Relaxed structures: MgTi2O5

In MgTi2O5, a fraction x of the Ti atoms was replaced by Hf. Every composition used one cell of 16 atoms with 4 of these sites, and the atoms and the lattice relaxed.

Mg2HfTi3O10 (Cm), relaxed in r2SCAN (VASP):
{"group": "Cm", "cell": {"a": 9.865, "b": 3.802, "c": 10.075, "beta": 90.89}, "sites": [["Hf", "2a", 0.1343, 0, 0.4317], ["Mg", "2a", 0.1957, 0, 0.7532], ["Mg", "2a", 0.3079, 0.5, 0.2423], ["O", "2a", 0.0424, 0, 0.6188], ["O", "2a", 0.0451, 0, 0.8862], ["O", "2a", 0.189, 0.5, 0.0583], ["O", "2a", 0.1915, 0.5, 0.438], ["O", "2a", 0.2215, 0, 0.2424], ["O", "2a", 0.2797, 0.5, 0.7533], ["O", "2a", 0.3125, 0, 0.5712], ["O", "2a", 0.3142, 0, 0.9376], ["O", "2a", 0.4405, 0.5, 0.3906], ["O", "2a", 0.458, 0.5, 0.1114], ["Ti", "2a", 0.1353, 0, 0.0619], ["Ti", "2a", 0.3659, 0.5, 0.5707], ["Ti", "2a", 0.3665, 0.5, 0.9323]]}

Mg2HfTi3O10 (Cm), relaxed in PBEsol (VASP):
{"group": "Cm", "cell": {"a": 9.855, "b": 3.794, "c": 10.064, "beta": 90.89}, "sites": [["Hf", "2a", 0.1344, 0, 0.4322], ["Mg", "2a", 0.1967, 0, 0.7534], ["Mg", "2a", 0.307, 0.5, 0.242], ["O", "2a", 0.0422, 0, 0.619], ["O", "2a", 0.0447, 0, 0.886], ["O", "2a", 0.1885, 0.5, 0.0576], ["O", "2a", 0.1923, 0.5, 0.4383], ["O", "2a", 0.22, 0, 0.2423], ["O", "2a", 0.2812, 0.5, 0.7534], ["O", "2a", 0.3125, 0, 0.571], ["O", "2a", 0.3144, 0, 0.9384], ["O", "2a", 0.4404, 0.5, 0.3908], ["O", "2a", 0.4581, 0.5, 0.1112], ["Ti", "2a", 0.1348, 0, 0.0614], ["Ti", "2a", 0.3661, 0.5, 0.5703], ["Ti", "2a", 0.3666, 0.5, 0.9326]]}

MgHfTiO5 (Cmc21), relaxed in PBEsol (VASP):
{"group": "Cmc2_1", "cell": {"a": 3.857, "b": 9.987, "c": 10.131}, "sites": [["Hf", "4a", 0, 0.1347, 0.4318], ["Mg", "4a", 0, 0.1927, 0.7464], ["O", "4a", 0, 0.0375, 0.6173], ["O", "4a", 0, 0.058, 0.8906], ["O", "4a", 0, 0.2234, 0.245], ["O", "4a", 0, 0.3099, 0.5659], ["O", "4a", 0, 0.31, 0.9372], ["Ti", "4a", 0, 0.1359, 0.0658]]}

Mg2Hf3TiO10 (Cm), relaxed in PBEsol (VASP):
{"group": "Cm", "cell": {"a": 10.124, "b": 3.899, "c": 10.247, "beta": 90.92}, "sites": [["Hf", "2a", 0.137, 0, 0.0626], ["Hf", "2a", 0.1376, 0, 0.4326], ["Hf", "2a", 0.3654, 0.5, 0.573], ["Mg", "2a", 0.1918, 0, 0.7559], ["Mg", "2a", 0.312, 0.5, 0.2469], ["O", "2a", 0.0356, 0, 0.8819], ["O", "2a", 0.0539, 0, 0.6158], ["O", "2a", 0.1921, 0.5, 0.0594], ["O", "2a", 0.1947, 0.5, 0.4338], ["O", "2a", 0.2252, 0, 0.2475], ["O", "2a", 0.2754, 0.5, 0.7577], ["O", "2a", 0.3089, 0, 0.571], ["O", "2a", 0.3099, 0, 0.934], ["O", "2a", 0.4465, 0.5, 0.1069], ["O", "2a", 0.4493, 0.5, 0.3873], ["Ti", "2a", 0.3647, 0.5, 0.9335]]}
